Tetragonal TiTaNiGa5 from first principles

TiTaNiGa5 was derived from TiTaNiAl5 (P4/mmm; itself made from TiTaAl6 by substitution) by replacing Al by Ga.

r2SCAN: meta-GGA DFT (our DFT code), gave the structure
HSE06: hybrid DFT (our DFT code), relaxed for itself
PBEsol: plane-wave DFT (our DFT code), relaxed for itself

Computing times, on virtual CPUs of a shared AMD EPYC server
Method | k-points | One run
r2SCAN (our DFT code) | 10×10×4 | 1.7 min on 1 CPU
PBEsol (our DFT code) | 10×10×4 | 73 s on 1 CPU
TM (VASP) | 10×10×4 | not given
r2SCAN (our DFT code, second run) | 10×10×4 | 71 s on 1 CPU
HSE06 (our DFT code) | 8×8×3 | 80 s on 6 CPUs
HSE12 (our DFT code) | 8×8×3 | 78 s on 6 CPUs
PBEsol+DMFT (w2dynamics) | 10×10×4 | not given
One run is the wall time to compute the 8-atom cell from scratch, at fixed geometry with those k-points, plus any analysis of its bands, orbitals and charges, which differs between methods. DMFT's k-points and times are for primitive cells, which can have fewer atoms, and one run covers its bands and all the iterations of its loop.

A machine-learned potential finds that this structure, once disturbed, distorts and gains at least 19 meV per atom. r2SCAN tends to overstate a metal's moments. HSE06 tends to make a metal's bands too wide and its moments too large, so a GGA is often nearer to measurement. The spins were started parallel, and another order may lie lower.

The crystal is tetragonal (P4/mmm). Its primitive cell in JSON:
{"lattice_angstrom": [[3.748, 0.0, 0.0], [0.0, 3.748, 0.0], [0.0, 0.0, 8.5444]], "species": ["Ga", "Ga", "Ga", "Ga", "Ga", "Ti", "Ni", "Ta"], "fractional": [[0.5, 0.5, 0.0], [0.0, 0.5, 0.2662], [0.5, 0.0, 0.7338], [0.5, 0.0, 0.2662], [0.0, 0.5, 0.7338], [0.5, 0.5, 0.5], [0.0, 0.0, 0.5], [0.0, 0.0, 0.0]]}

Method | Formation energy (eV/atom) | Spin moment per atom (μB) | Volume per atom (Å³) | Bulk modulus (GPa)
r2SCAN | −0.199 | 0.18 | 15.00 | 135
HSE06 | n/a | 0.33 | n/a | n/a
PBEsol | −0.224 | 0.10 | 14.80 | 137

It has no band gap in r2SCAN. It has none in HSE06 or HSE12 either. Dynamical mean-field theory (PBEsol+DMFT in w2dynamics; U = 8.5 eV and J = 0.93 eV on Ni d; U = 3.7 eV and J = 0.57 eV on Ti d) describes the paramagnet at 600 K. Such results depend on U and J. The paramagnet is a Fermi liquid. It has a mass enhancement of 1.4 and no large unscreened d moment.

At 0 K, PBEsol finds no imaginary vibration at the zone centre, though the machine-learned potential SevenNet-0 finds it unstable, with imaginary vibration at the zone centre (down to 107i cm⁻¹).